CaPdAg (Imma)

This crystal was built from CaPdCu (Imma) by replacing Cu by Ag.

Structure relaxed by r2SCAN in a DFT program. Relaxed separately: the hybrid HSE06.

Computing times, on virtual CPUs of a shared AMD EPYC server
Method | k-points | One run
r2SCAN | 10×10×10 | 1.7 min on 1 CPU
r2SCAN+rVV10+SOC | 10×10×10 | 97 s on 8 CPUs
HSE06 | 8×8×8 | 53 s on 8 CPUs
One run is the wall time to compute the 6-atom cell from scratch, at fixed geometry with those k-points, plus any analysis of its bands, orbitals and charges, which differs between methods.

The plasma energy is the unscreened one, from the bands' slopes on the Fermi surface, which was sampled on a fine grid of its own, and not on the k-mesh. It is not the plasmon's energy, which is shifted by transitions between bands. Among metals that have been measured, Drude fits to optical data mostly come within 10% of such values for simple and noble metals. They are up to about 40% lower for transition metals and their compounds, and lower still for strongly correlated ones. The mean over directions is a root mean square. The resistivity is only the part that phonons cause in a perfect, ordered crystal, by the Boltzmann equation with harmonic phonons and no thermal expansion. In tests, half of 74 compounds measured 1.1 to 2 times r2SCAN's value, or 1.2 to 2.1 times PBEsol's, in part from their defects. A quarter measured more, carbides often several times as much, and a few about a third less than was computed. The mean over directions is the inverse of the mean conductivity, and is near a polycrystal's value. HSE06 tends to make a metal's bands too wide and its moments too large, so a GGA is often nearer to measurement.

The crystal is orthorhombic (Imma). Its primitive cell in extended XYZ format, in Å:
6
Lattice="-2.7357 2.8286 3.9041 2.7357 -2.8286 3.9041 2.7357 2.8286 -3.9041" pbc="T T T"
Ca 2.736 1.414 0.998
Ca 0 1.414 2.906
Ag 1.368 -1.414 1.952
Ag 1.368 1.414 -1.952
Pd 0 2.829 0
Pd 0 0 0

Method | Formation energy (eV/atom) | Volume per atom (Å³) | Resistivity from phonons at 300 K (mean over directions), in μΩ cm | Drude plasma energy (mean over directions), in eV
r2SCAN | −0.511 | 20.14 | 7.94 | 4.77
HSE06 | −0.552 | 20.66 | n/a | n/a

It has no band gap in r2SCAN. It has none in HSE06 either.

At 0 K, r2SCAN finds no imaginary vibration in a supercell of 48 atoms.